Relaxed structures: LaYBiTe

One point defect at a time was put into LaYBiTe: Y vacancy; Bi-on-Y antisite. The perfect cell has 52 atoms. Its lattice was held, and the atoms relaxed.

A neutral Y vacancy in LaYBiTe (R3m), 52-atom cell, relaxed in r2SCAN:
{"group": "R3", "cell": {"a": 16.363, "c": 22.181}, "sites": [["Bi", "3a", 0, 0, 0.4], ["Bi", "9b", 0.0265, 0.4366, 0.0666], ["Bi", "9b", 0.0503, 0.8741, 0.7315], ["Bi", "9b", 0.1028, 0.743, 0.0664], ["Bi", "9b", 0.1795, 0.0516, 0.0657], ["La", "3a", 0, 0, 0.1531], ["La", "9b", 0.0268, 0.4364, 0.8196], ["La", "9b", 0.0508, 0.8725, 0.4881], ["La", "9b", 0.1027, 0.7438, 0.8193], ["La", "9b", 0.1779, 0.0508, 0.8179], ["Te", "3a", 0, 0, 0.9092], ["Te", "9b", 0.0262, 0.4357, 0.5761], ["Te", "9b", 0.0513, 0.8714, 0.243], ["Te", "9b", 0.103, 0.7433, 0.5759], ["Te", "9b", 0.1819, 0.0519, 0.5755], ["Y", "9b", 0.0282, 0.4381, 0.3227], ["Y", "9b", 0.0514, 0.8716, 0.9887], ["Y", "9b", 0.1039, 0.7422, 0.3226], ["Y", "9b", 0.1793, 0.0511, 0.3219]]}

A neutral Y vacancy in LaYBiTe (R3m), 52-atom cell, relaxed in PBEsol:
{"group": "R3", "cell": {"a": 16.141, "c": 21.801}, "sites": [["Bi", "3a", 0, 0, 0.2923], ["Bi", "9b", 0.0265, 0.5902, 0.9591], ["Bi", "9b", 0.0513, 0.1796, 0.6261], ["Bi", "9b", 0.1034, 0.3599, 0.9589], ["Bi", "9b", 0.1731, 0.1237, 0.9621], ["La", "3a", 0, 0, 0.5383], ["La", "9b", 0.024, 0.5885, 0.2061], ["La", "9b", 0.0508, 0.1782, 0.8732], ["La", "9b", 0.1027, 0.3591, 0.2048], ["La", "9b", 0.1785, 0.1276, 0.2035], ["Te", "3a", 0, 0, 0.783], ["Te", "9b", 0.0264, 0.59, 0.4499], ["Te", "9b", 0.0512, 0.1793, 0.1158], ["Te", "9b", 0.1024, 0.3596, 0.4497], ["Te", "9b", 0.1802, 0.1295, 0.4499], ["Y", "9b", 0.028, 0.5912, 0.704], ["Y", "9b", 0.0508, 0.1792, 0.3714], ["Y", "9b", 0.1044, 0.361, 0.7038], ["Y", "9b", 0.1796, 0.1284, 0.7043]]}

A neutral Bi-on-Y antisite in LaYBiTe (R3m), 52-atom cell, relaxed in r2SCAN:
{"group": "R3", "cell": {"a": 16.363, "c": 22.181}, "sites": [["Bi", "3a", 0, 0, 0.3998], ["Bi", "3a", 0, 0, 0.7021], ["Bi", "9b", 0.0249, 0.4363, 0.066], ["Bi", "9b", 0.0575, 0.856, 0.7311], ["Bi", "9b", 0.1027, 0.7433, 0.066], ["Bi", "9b", 0.1795, 0.0525, 0.0648], ["La", "3a", 0, 0, 0.1513], ["La", "9b", 0.0279, 0.4364, 0.8181], ["La", "9b", 0.0507, 0.8718, 0.4871], ["La", "9b", 0.1043, 0.7375, 0.8237], ["La", "9b", 0.1727, 0.0494, 0.8158], ["Te", "3a", 0, 0, 0.9104], ["Te", "9b", 0.0271, 0.438, 0.5737], ["Te", "9b", 0.0538, 0.8774, 0.2429], ["Te", "9b", 0.1051, 0.7435, 0.5742], ["Te", "9b", 0.1833, 0.052, 0.5742], ["Y", "9b", 0.0223, 0.4309, 0.319], ["Y", "9b", 0.0522, 0.872, 0.9884], ["Y", "9b", 0.1012, 0.7468, 0.3185], ["Y", "9b", 0.1805, 0.0523, 0.3221]]}

A neutral Bi-on-Y antisite in LaYBiTe (R3m), 52-atom cell, relaxed in PBEsol:
{"group": "R3", "cell": {"a": 16.141, "c": 21.801}, "sites": [["Bi", "3a", 0, 0, 0.2928], ["Bi", "3a", 0, 0, 0.9992], ["Bi", "9b", 0.0252, 0.5903, 0.9595], ["Bi", "9b", 0.0528, 0.1806, 0.6269], ["Bi", "9b", 0.1029, 0.3585, 0.9597], ["Bi", "9b", 0.1917, 0.7232, 0.6271], ["La", "3a", 0, 0, 0.5407], ["La", "9b", 0.0323, 0.5953, 0.2007], ["La", "9b", 0.0501, 0.1753, 0.8745], ["La", "9b", 0.1028, 0.3601, 0.2062], ["La", "9b", 0.1795, 0.1285, 0.2051], ["Te", "3a", 0, 0, 0.7828], ["Te", "9b", 0.0273, 0.5893, 0.4509], ["Te", "9b", 0.051, 0.1794, 0.1173], ["Te", "9b", 0.1043, 0.3599, 0.4519], ["Te", "9b", 0.176, 0.1223, 0.4496], ["Y", "9b", 0.0213, 0.5862, 0.7082], ["Y", "9b", 0.053, 0.1813, 0.371], ["Y", "9b", 0.0976, 0.3562, 0.7076], ["Y", "9b", 0.1797, 0.1276, 0.705]]}
